Relaxed structures: KBiS2

One point defect at a time was put into KBiS2: S vacancy; Bi vacancy; Cu interstitial. The perfect cell has 28 atoms. Its lattice was held, and the atoms relaxed.

KBiS2 (R-3m), relaxed in r2SCAN+D4:
{"group": "R-3m", "cell": {"a": 4.111, "c": 22.081}, "sites": [["Bi", "3a", 0, 0, 0], ["K", "3b", 0, 0, 0.5], ["S", "6c", 0, 0, 0.2621]]}

A neutral S vacancy in KBiS2 (R-3m), 28-atom cell, relaxed in r2SCAN:
{"group": "R3", "cell": {"a": 10.921, "c": 22.189}, "sites": [["Bi", "3a", 0, 0, 0.1428], ["Bi", "9b", 0.0483, 0.2204, 0.8085], ["Bi", "9b", 0.1506, 0.7236, 0.1445], ["K", "3a", 0, 0, 0.6396], ["K", "9b", 0.0453, 0.2366, 0.3091], ["K", "9b", 0.1391, 0.7184, 0.6448], ["S", "3a", 0, 0, 0.4048], ["S", "9b", 0.0469, 0.2347, 0.0726], ["S", "9b", 0.0471, 0.2388, 0.5461], ["S", "9b", 0.1372, 0.7134, 0.8806], ["S", "9b", 0.1498, 0.7147, 0.4044]]}

A neutral S vacancy in KBiS2 (R-3m), 28-atom cell, relaxed in PBEsol:
{"group": "R3", "cell": {"a": 10.82, "c": 22.012}, "sites": [["Bi", "3a", 0, 0, 0.143], ["Bi", "9b", 0.0469, 0.2224, 0.8092], ["Bi", "9b", 0.1473, 0.7202, 0.1437], ["K", "3a", 0, 0, 0.6398], ["K", "9b", 0.046, 0.237, 0.309], ["K", "9b", 0.1395, 0.7172, 0.6448], ["S", "3a", 0, 0, 0.4047], ["S", "9b", 0.0463, 0.2356, 0.0726], ["S", "9b", 0.0484, 0.2406, 0.5463], ["S", "9b", 0.1387, 0.7152, 0.8807], ["S", "9b", 0.1474, 0.7149, 0.4041]]}

A neutral S vacancy in KBiS2 (R-3m), 28-atom cell, relaxed in r2SCAN+D4:
{"group": "R3", "cell": {"a": 10.878, "c": 22.081}, "sites": [["Bi", "3a", 0, 0, 0.1429], ["Bi", "9b", 0.0478, 0.2205, 0.8089], ["Bi", "9b", 0.1498, 0.7228, 0.1443], ["K", "3a", 0, 0, 0.6397], ["K", "9b", 0.0457, 0.2367, 0.3092], ["K", "9b", 0.1401, 0.7181, 0.6445], ["S", "3a", 0, 0, 0.4045], ["S", "9b", 0.047, 0.2349, 0.0722], ["S", "9b", 0.0474, 0.2393, 0.5465], ["S", "9b", 0.1377, 0.714, 0.881], ["S", "9b", 0.1489, 0.7146, 0.4041]]}

A neutral Bi vacancy in KBiS2 (R-3m), 28-atom cell, spin-polarized, relaxed in r2SCAN:
{"group": "R-3", "cell": {"a": 10.921, "c": 22.189}, "sites": [["Bi", "18f", 0.0564, 0.2474, 0.6674], ["K", "3b", 0, 0, 0.5], ["K", "18f", 0.054, 0.2296, 0.1638], ["S", "6c", 0, 0, 0.2655], ["S", "18f", 0.0378, 0.2377, 0.4043], ["S", "18f", 0.0558, 0.2614, 0.9293]]}

A neutral Bi vacancy in KBiS2 (R-3m), 28-atom cell, spin-polarized, relaxed in PBEsol:
{"group": "R-3", "cell": {"a": 10.82, "c": 22.012}, "sites": [["Bi", "18f", 0.0534, 0.2457, 0.6671], ["K", "3b", 0, 0, 0.5], ["K", "18f", 0.0537, 0.23, 0.1634], ["S", "6c", 0, 0, 0.2652], ["S", "18f", 0.0396, 0.2372, 0.4045], ["S", "18f", 0.0561, 0.2622, 0.9285]]}

A neutral Bi vacancy in KBiS2 (R-3m), 28-atom cell, spin-polarized, relaxed in r2SCAN+D4:
{"group": "R-3", "cell": {"a": 10.878, "c": 22.081}, "sites": [["Bi", "18f", 0.0561, 0.2476, 0.6673], ["K", "3b", 0, 0, 0.5], ["K", "18f", 0.0538, 0.2294, 0.1639], ["S", "6c", 0, 0, 0.2654], ["S", "18f", 0.0384, 0.2379, 0.4048], ["S", "18f", 0.0557, 0.2602, 0.929]]}

A neutral Cu interstitial in KBiS2 (R-3m), 28-atom cell, relaxed in r2SCAN:
{"group": "R3", "cell": {"a": 10.921, "c": 22.189}, "sites": [["Bi", "3a", 0, 0, 0.9915], ["Bi", "9b", 0.0396, 0.2366, 0.6603], ["Bi", "9b", 0.1273, 0.7212, 0.9875], ["Cu", "3a", 0, 0, 0.3678], ["K", "3a", 0, 0, 0.5016], ["K", "9b", 0.0538, 0.2409, 0.1595], ["K", "9b", 0.142, 0.7138, 0.4899], ["S", "3a", 0, 0, 0.2568], ["S", "3a", 0, 0, 0.7287], ["S", "9b", 0.0446, 0.2358, 0.9192], ["S", "9b", 0.0463, 0.2276, 0.3977], ["S", "9b", 0.1404, 0.7061, 0.2557], ["S", "9b", 0.1515, 0.7211, 0.7291]]}

A neutral Cu interstitial in KBiS2 (R-3m), 28-atom cell, relaxed in PBEsol:
{"group": "R3", "cell": {"a": 10.82, "c": 22.012}, "sites": [["Bi", "3a", 0, 0, 0.9912], ["Bi", "9b", 0.0397, 0.2365, 0.66], ["Bi", "9b", 0.1273, 0.7214, 0.9878], ["Cu", "3a", 0, 0, 0.368], ["K", "3a", 0, 0, 0.5018], ["K", "9b", 0.0541, 0.241, 0.1596], ["K", "9b", 0.1418, 0.7133, 0.4897], ["S", "3a", 0, 0, 0.2572], ["S", "3a", 0, 0, 0.7291], ["S", "9b", 0.0432, 0.2349, 0.9187], ["S", "9b", 0.0465, 0.2274, 0.3977], ["S", "9b", 0.1406, 0.7057, 0.2552], ["S", "9b", 0.1522, 0.7218, 0.7297]]}

A neutral Cu interstitial in KBiS2 (R-3m), 28-atom cell, relaxed in r2SCAN+D4:
{"group": "R3", "cell": {"a": 10.878, "c": 22.081}, "sites": [["Bi", "3a", 0, 0, 0.9915], ["Bi", "9b", 0.0394, 0.2366, 0.6604], ["Bi", "9b", 0.1272, 0.7212, 0.9874], ["Cu", "3a", 0, 0, 0.368], ["K", "3a", 0, 0, 0.5016], ["K", "9b", 0.0539, 0.2408, 0.1595], ["K", "9b", 0.1418, 0.7136, 0.4899], ["S", "3a", 0, 0, 0.2564], ["S", "3a", 0, 0, 0.7291], ["S", "9b", 0.0444, 0.2357, 0.9188], ["S", "9b", 0.0465, 0.2281, 0.3981], ["S", "9b", 0.1404, 0.7063, 0.2553], ["S", "9b", 0.1516, 0.7211, 0.7295]]}
